Relaxed structures: La3Zn2Al

Films of La3Zn2Al with (110) faces were cut to different thicknesses. Each has the bulk's composition, and bare surfaces. The in-plane lattice was held at the bulk's, and all atoms relaxed.

La3Zn2Al (P4/mmm), relaxed in PBEsol:
{"group": "P4/mmm", "cell": {"a": 3.666, "c": 11.373}, "sites": [["Al", "1d", 0.5, 0.5, 0.5], ["La", "1a", 0, 0, 0], ["La", "2g", 0, 0, 0.3288], ["Zn", "2h", 0.5, 0.5, 0.1632]]}

La3Zn2Al (P4/mmm), relaxed in r2SCAN+SOC:
{"group": "P4/mmm", "cell": {"a": 3.731, "c": 11.578}, "sites": [["Al", "1d", 0.5, 0.5, 0.5], ["La", "1a", 0, 0, 0], ["La", "2g", 0, 0, 0.3293], ["Zn", "2h", 0.5, 0.5, 0.1615]]}

The (110) surface of La3Zn2Al (P4/mmm), 5.2 Å film, relaxed in r2SCAN:
12
Lattice="11.5852 0 0 0 5.2747 0 0 0 15.5924" pbc="T T F"
La 0 2.637 6.216
La 3.688 2.637 6.381
La 7.897 2.637 6.381
Zn 1.622 0 6.851
Al 5.793 0 6.946
Zn 9.964 0 6.851
Al 5.793 2.637 8.646
Zn 1.622 2.637 8.741
Zn 9.964 2.637 8.741
La 3.688 0 9.212
La 7.897 0 9.212
La 0 0 9.377

The (110) surface of La3Zn2Al (P4/mmm), 5.2 Å film, relaxed in PBEsol:
12
Lattice="11.3735 0 0 0 5.1847 0 0 0 15.5924" pbc="T T F"
La 3.71 2.592 6.295
La 7.664 2.592 6.295
La 0 2.592 6.35
Zn 1.859 0 6.874
Al 5.687 0 6.896
Zn 9.514 0 6.874
Zn 1.859 2.592 8.718
Al 5.687 2.592 8.696
Zn 9.514 2.592 8.718
La 0 0 9.242
La 3.71 0 9.297
La 7.664 0 9.297

The (110) surface of La3Zn2Al (P4/mmm), 5.2 Å film, relaxed in r2SCAN+SOC:
12
Lattice="11.5765 0 0 0 5.2771 0 0 0 15.5924" pbc="T T F"
La 0 2.639 6.225
La 3.691 2.639 6.374
La 7.885 2.639 6.374
Zn 1.636 0 6.85
Zn 9.94 0 6.85
Al 5.788 0 6.942
Zn 1.636 2.639 8.742
Al 5.788 2.639 8.65
Zn 9.94 2.639 8.742
La 3.691 0 9.218
La 7.885 0 9.218
La 0 0 9.368

The (110) surface of La3Zn2Al (P4/mmm), 7.8 Å film, relaxed in r2SCAN:
18
Lattice="11.5852 0 0 0 5.2747 0 0 0 18.1848" pbc="T T F"
La 0 2.637 6.529
La 3.823 2.637 6.522
La 7.762 2.637 6.522
Zn 1.891 0 6.574
Al 5.793 0 6.598
Zn 9.694 0 6.574
La 0 0 9.092
La 3.754 0 9.092
La 7.831 0 9.092
Zn 1.837 2.637 9.092
Al 5.793 2.637 9.092
Zn 9.748 2.637 9.092
Zn 1.891 0 11.611
Al 5.793 0 11.587
Zn 9.694 0 11.611
La 0 2.637 11.656
La 3.823 2.637 11.663
La 7.762 2.637 11.663

The (110) surface of La3Zn2Al (P4/mmm), 7.8 Å film, relaxed in PBEsol:
18
Lattice="11.3735 0 0 0 5.1847 0 0 0 18.1848" pbc="T T F"
Zn 1.863 0 6.596
Al 5.687 0 6.635
Zn 9.51 0 6.596
La 0 2.592 6.565
La 3.75 2.592 6.562
La 7.623 2.592 6.562
La 0 0 9.092
La 3.684 0 9.092
La 7.69 0 9.092
Zn 1.813 2.592 9.092
Al 5.687 2.592 9.092
Zn 9.56 2.592 9.092
Al 5.687 0 11.55
Zn 1.863 0 11.589
Zn 9.51 0 11.589
La 0 2.592 11.62
La 3.75 2.592 11.622
La 7.623 2.592 11.622

The (110) surface of La3Zn2Al (P4/mmm), 7.8 Å film, relaxed in r2SCAN+SOC:
18
Lattice="11.5765 0 0 0 5.2771 0 0 0 18.1848" pbc="T T F"
La 0 2.639 6.524
La 3.82 2.639 6.52
La 7.756 2.639 6.52
Zn 1.89 0 6.573
Al 5.788 0 6.594
Zn 9.687 0 6.573
La 0 0 9.092
La 3.752 0 9.092
La 7.824 0 9.092
Zn 1.834 2.639 9.092
Al 5.788 2.639 9.092
Zn 9.742 2.639 9.092
Zn 1.89 0 11.612
Al 5.788 0 11.59
Zn 9.687 0 11.612
La 0 2.639 11.661
La 3.82 2.639 11.665
La 7.756 2.639 11.665

The (110) surface of La3Zn2Al (P4/mmm), 10.4 Å film, relaxed in r2SCAN:
24
Lattice="11.5852 0 0 0 5.2747 0 0 0 20.7771" pbc="T T F"
La 0 2.637 6.335
La 3.794 2.637 6.347
La 7.791 2.637 6.347
Zn 1.983 0 6.693
Al 5.793 0 6.735
Zn 9.602 0 6.693
Zn 1.811 2.637 8.803
Al 5.793 2.637 8.785
Zn 9.774 2.637 8.803
La 0 0 9.245
La 3.802 0 9.347
La 7.783 0 9.347
La 3.802 2.637 11.43
La 7.783 2.637 11.43
La 0 2.637 11.532
Zn 1.811 0 11.974
Al 5.793 0 11.992
Zn 9.774 0 11.974
Al 5.793 2.637 14.042
Zn 1.983 2.637 14.084
Zn 9.602 2.637 14.084
La 0 0 14.442
La 3.794 0 14.43
La 7.791 0 14.43

The (110) surface of La3Zn2Al (P4/mmm), 10.4 Å film, relaxed in PBEsol:
24
Lattice="11.3735 0 0 0 5.1847 0 0 0 20.7771" pbc="T T F"
La 0 2.592 6.388
La 3.728 2.592 6.386
La 7.646 2.592 6.386
Zn 1.926 0 6.764
Al 5.687 0 6.806
Zn 9.447 0 6.764
Zn 1.798 2.592 8.81
Al 5.687 2.592 8.814
Zn 9.576 2.592 8.81
La 0 0 9.296
La 3.724 0 9.364
La 7.65 0 9.364
La 3.724 2.592 11.413
La 7.65 2.592 11.413
La 0 2.592 11.482
Zn 1.798 0 11.967
Al 5.687 0 11.964
Zn 9.576 0 11.967
Zn 1.926 2.592 14.013
Al 5.687 2.592 13.971
Zn 9.447 2.592 14.013
La 0 0 14.389
La 3.728 0 14.391
La 7.646 0 14.391

The (110) surface of La3Zn2Al (P4/mmm), 10.4 Å film, relaxed in r2SCAN+SOC:
24
Lattice="11.5765 0 0 0 5.2771 0 0 0 20.7771" pbc="T T F"
La 0 2.639 6.329
La 3.789 2.639 6.345
La 7.787 2.639 6.345
Zn 1.979 0 6.693
Al 5.788 0 6.736
Zn 9.598 0 6.693
Zn 1.808 2.639 8.8
Al 5.788 2.639 8.783
Zn 9.768 2.639 8.8
La 0 0 9.243
La 3.799 0 9.348
La 7.778 0 9.348
La 3.799 2.639 11.43
La 7.778 2.639 11.43
La 0 2.639 11.534
Zn 1.808 0 11.977
Al 5.788 0 11.994
Zn 9.768 0 11.977
Al 5.788 2.639 14.041
Zn 1.979 2.639 14.084
Zn 9.598 2.639 14.084
La 0 0 14.449
La 3.789 0 14.432
La 7.787 0 14.432

The (110) surface of La3Zn2Al (P4/mmm), 13.0 Å film, relaxed in r2SCAN:
30
Lattice="11.5852 0 0 0 5.2747 0 0 0 23.3695" pbc="T T F"
La 0 2.637 6.398
La 3.834 2.637 6.404
La 7.751 2.637 6.404
Zn 2.053 0 6.585
Zn 9.532 0 6.585
Al 5.793 0 6.697
La 0 0 8.949
Zn 1.838 2.637 8.921
Zn 9.747 2.637 8.921
Al 5.793 2.637 8.966
La 3.75 0 9.259
La 7.835 0 9.259
Zn 1.651 0 11.685
Al 5.793 0 11.685
Zn 9.934 0 11.685
La 0 2.637 11.685
La 3.846 2.637 11.685
La 7.739 2.637 11.685
La 3.75 0 14.11
La 7.835 0 14.11
La 0 0 14.42
Zn 1.838 2.637 14.449
Al 5.793 2.637 14.404
Zn 9.747 2.637 14.449
Al 5.793 0 16.673
Zn 2.053 0 16.784
Zn 9.532 0 16.784
La 0 2.637 16.972
La 3.834 2.637 16.966
La 7.751 2.637 16.966

The (110) surface of La3Zn2Al (P4/mmm), 13.0 Å film, relaxed in PBEsol:
30
Lattice="11.3735 0 0 0 5.1847 0 0 0 23.3695" pbc="T T F"
La 0 2.592 6.486
La 3.769 2.592 6.476
La 7.604 2.592 6.476
Zn 1.989 0 6.66
Zn 9.384 0 6.66
Al 5.687 0 6.758
La 0 0 9.03
Zn 1.824 2.592 8.972
Al 5.687 2.592 9.017
Zn 9.55 2.592 8.972
La 3.686 0 9.274
La 7.687 0 9.274
Zn 1.667 0 11.685
Al 5.687 0 11.685
Zn 9.706 0 11.685
La 0 2.592 11.685
La 3.757 2.592 11.685
La 7.617 2.592 11.685
La 3.686 0 14.096
La 7.687 0 14.096
La 0 0 14.339
Zn 1.824 2.592 14.398
Al 5.687 2.592 14.352
Zn 9.55 2.592 14.398
Al 5.687 0 16.611
Zn 1.989 0 16.71
Zn 9.384 0 16.71
La 0 2.592 16.884
La 3.769 2.592 16.894
La 7.604 2.592 16.894

The (110) surface of La3Zn2Al (P4/mmm), 13.0 Å film, relaxed in r2SCAN+SOC:
30
Lattice="11.5765 0 0 0 5.2771 0 0 0 23.3695" pbc="T T F"
La 0 2.639 6.394
La 3.83 2.639 6.401
La 7.746 2.639 6.401
Zn 2.048 0 6.585
Zn 9.529 0 6.585
Al 5.788 0 6.691
Zn 1.836 2.639 8.92
Zn 9.741 2.639 8.92
La 0 0 8.953
Al 5.788 2.639 8.963
La 3.749 0 9.255
La 7.828 0 9.255
Zn 1.655 0 11.685
Al 5.788 0 11.685
Zn 9.922 0 11.685
La 0 2.639 11.685
La 3.843 2.639 11.685
La 7.734 2.639 11.685
La 3.749 0 14.115
La 7.828 0 14.115
La 0 0 14.417
Zn 1.836 2.639 14.449
Al 5.788 2.639 14.406
Zn 9.741 2.639 14.449
Al 5.788 0 16.679
Zn 2.048 0 16.785
Zn 9.529 0 16.785
La 0 2.639 16.975
La 3.83 2.639 16.969
La 7.746 2.639 16.969
